Relaxed structures: PbCd4Se5

In PbCd4Se5, every Se atom was replaced by S or Te. Each began in the structure of PbCd4Se5, and the atoms and the lattice relaxed within its symmetry.

PbCd4Se5 (I4/mmm), unstable to distortion according to a learned potential, relaxed in PBEsol (VASP):
{"group": "I4/mmm", "cell": {"a": 4.074, "c": 28.42}, "sites": [["Cd", "4e", 0, 0, 0.2018], ["Cd", "4e", 0, 0, 0.3974], ["Pb", "2a", 0, 0, 0], ["Se", "2b", 0, 0, 0.5], ["Se", "4e", 0, 0, 0.1045], ["Se", "4e", 0, 0, 0.2993]]}

PbCd4S5 (I4/mmm), unstable to distortion according to a learned potential, relaxed in r2SCAN (VASP):
{"group": "I4/mmm", "cell": {"a": 3.963, "c": 27.545}, "sites": [["Cd", "4e", 0, 0, 0.2019], ["Cd", "4e", 0, 0, 0.3963], ["Pb", "2a", 0, 0, 0], ["S", "2b", 0, 0, 0.5], ["S", "4e", 0, 0, 0.1053], ["S", "4e", 0, 0, 0.2989]]}

PbCd4S5 (I4/mmm), unstable to distortion according to a learned potential, relaxed in PBEsol (VASP):
{"group": "I4/mmm", "cell": {"a": 3.922, "c": 27.252}, "sites": [["Cd", "4e", 0, 0, 0.2019], ["Cd", "4e", 0, 0, 0.3968], ["Pb", "2a", 0, 0, 0], ["S", "2b", 0, 0, 0.5], ["S", "4e", 0, 0, 0.1052], ["S", "4e", 0, 0, 0.2991]]}

PbCd4Te5 (I4/mmm), unstable to distortion according to a learned potential, relaxed in r2SCAN (VASP):
{"group": "I4/mmm", "cell": {"a": 4.388, "c": 30.644}, "sites": [["Cd", "4e", 0, 0, 0.2018], ["Cd", "4e", 0, 0, 0.3982], ["Pb", "2a", 0, 0, 0], ["Te", "2b", 0, 0, 0.5], ["Te", "4e", 0, 0, 0.1038], ["Te", "4e", 0, 0, 0.2992]]}

PbCd4Te5 (I4/mmm), unstable to distortion according to a learned potential, relaxed in PBEsol (VASP):
{"group": "I4/mmm", "cell": {"a": 4.332, "c": 30.198}, "sites": [["Cd", "4e", 0, 0, 0.2019], ["Cd", "4e", 0, 0, 0.3988], ["Pb", "2a", 0, 0, 0], ["Te", "2b", 0, 0, 0.5], ["Te", "4e", 0, 0, 0.1039], ["Te", "4e", 0, 0, 0.2995]]}

PbCd4S5 (I4/mmm), held on the lattice of PbCd4Se5, relaxed in r2SCAN (VASP):
{"group": "I4/mmm", "cell": {"a": 4.121, "c": 28.687}, "sites": [["Cd", "4e", 0, 0, 0.202], ["Cd", "4e", 0, 0, 0.3932], ["Pb", "2a", 0, 0, 0], ["S", "2b", 0, 0, 0.5], ["S", "4e", 0, 0, 0.1071], ["S", "4e", 0, 0, 0.2979]]}

PbCd4S5 (I4/mmm), held on the lattice of PbCd4Se5, relaxed in PBEsol (VASP):
{"group": "I4/mmm", "cell": {"a": 4.074, "c": 28.42}, "sites": [["Cd", "4e", 0, 0, 0.2019], ["Cd", "4e", 0, 0, 0.3938], ["Pb", "2a", 0, 0, 0], ["S", "2b", 0, 0, 0.5], ["S", "4e", 0, 0, 0.1066], ["S", "4e", 0, 0, 0.298]]}
